Relaxed structures: Ti6SeS5

The amount of Te in Ti6SeS5 was varied, by putting it in place of one S atom (site 2 of 3) in cells of 48 and 12 atoms. In each cell the atoms and the lattice relaxed.

Ti6SeS5 (P-6m2), relaxed in PBE (Quantum ESPRESSO):
{"group": "P-6m2", "cell": {"a": 3.283, "c": 19.591}, "sites": [["S", "1c", "1/3", "2/3", 0], ["S", "2g", 0, 0, 0.1642], ["S", "2h", "1/3", "2/3", 0.3286], ["Se", "1b", 0, 0, 0.5], ["Ti", "2i", "2/3", "1/3", 0.0819], ["Ti", "2i", "2/3", "1/3", 0.2464], ["Ti", "2i", "2/3", "1/3", 0.4096]]}

Te substituting for S (site 2 of 3) in Ti6SeS5 (P-6m2), 5% Te, relaxed in PBEsol (VASP):
{"group": "P-6m2", "cell": {"a": 6.519, "c": 19.466}, "sites": [["S", "2g", 0, 0, 0.3313], ["S", "2h", "1/3", "2/3", 0.1721], ["S", "3j", 0.0026, 0.5013, 0], ["S", "6n", 0.335, 0.1675, 0.1655], ["S", "6n", 0.5004, 0.0007, 0.3298], ["Se", "1d", "1/3", "2/3", 0.5], ["Se", "3k", 0.3334, 0.1667, 0.5], ["Te", "1a", 0, 0, 0], ["Ti", "2i", "2/3", "1/3", 0.0828], ["Ti", "2i", "2/3", "1/3", 0.2479], ["Ti", "2i", "2/3", "1/3", 0.4103], ["Ti", "6n", 0.162, 0.324, 0.2486], ["Ti", "6n", 0.1677, 0.3354, 0.4104], ["Ti", "6n", 0.1808, 0.3616, 0.0868]]}

Te substituting for S (site 2 of 3) in Ti6SeS5 (P-6m2), 5% Te, relaxed in PBE (CP2K):
{"group": "P-6m2", "cell": {"a": 6.659, "c": 19.552}, "sites": [["S", "2g", 0, 0, 0.3318], ["S", "2h", "1/3", "2/3", 0.1735], ["S", "3j", 0.0025, 0.5012, 0], ["S", "6n", 0.3354, 0.1677, 0.1649], ["S", "6n", 0.5005, 0.0011, 0.3294], ["Se", "1d", "1/3", "2/3", 0.5], ["Se", "3k", 0.3334, 0.1667, 0.5], ["Te", "1a", 0, 0, 0], ["Ti", "2i", "2/3", "1/3", 0.0826], ["Ti", "2i", "2/3", "1/3", 0.2474], ["Ti", "2i", "2/3", "1/3", 0.4099], ["Ti", "6n", 0.1588, 0.3175, 0.2482], ["Ti", "6n", 0.1685, 0.337, 0.4101], ["Ti", "6n", 0.1842, 0.3684, 0.0866]]}

Te substituting for S (site 2 of 3) in Ti6SeS5 (P-6m2), 20% Te, relaxed in PBEsol (VASP):
12
Lattice="-3.2928 0 0 1.6464 -2.8517 0 0 0 19.9134" pbc="T T T"
Te 0 -1.901 0
Ti -1.646 -0.951 1.98
S 0 0 3.513
Ti -1.646 -0.951 5.089
S 0 -1.901 6.672
Ti -1.646 -0.951 8.228
Se 0 0 9.957
Ti -1.646 -0.951 11.685
S 0 -1.901 13.241
Ti -1.646 -0.951 14.825
S 0 0 16.4
Ti -1.646 -0.951 17.933

Te substituting for S (site 2 of 3) in Ti6SeS5 (P-6m2), 20% Te, relaxed in PBE (Quantum ESPRESSO):
12
Lattice="-3.35 0 0 1.675 -2.9012 0 0 0 20.0891" pbc="T T T"
Te 0 -1.934 0
Ti -1.675 -0.967 2.005
S 0 0 3.548
Ti -1.675 -0.967 5.137
S 0 -1.934 6.732
Ti -1.675 -0.967 8.3
Se 0 0 10.045
Ti -1.675 -0.967 11.789
S 0 -1.934 13.357
Ti -1.675 -0.967 14.952
S 0 0 16.541
Ti -1.675 -0.967 18.084
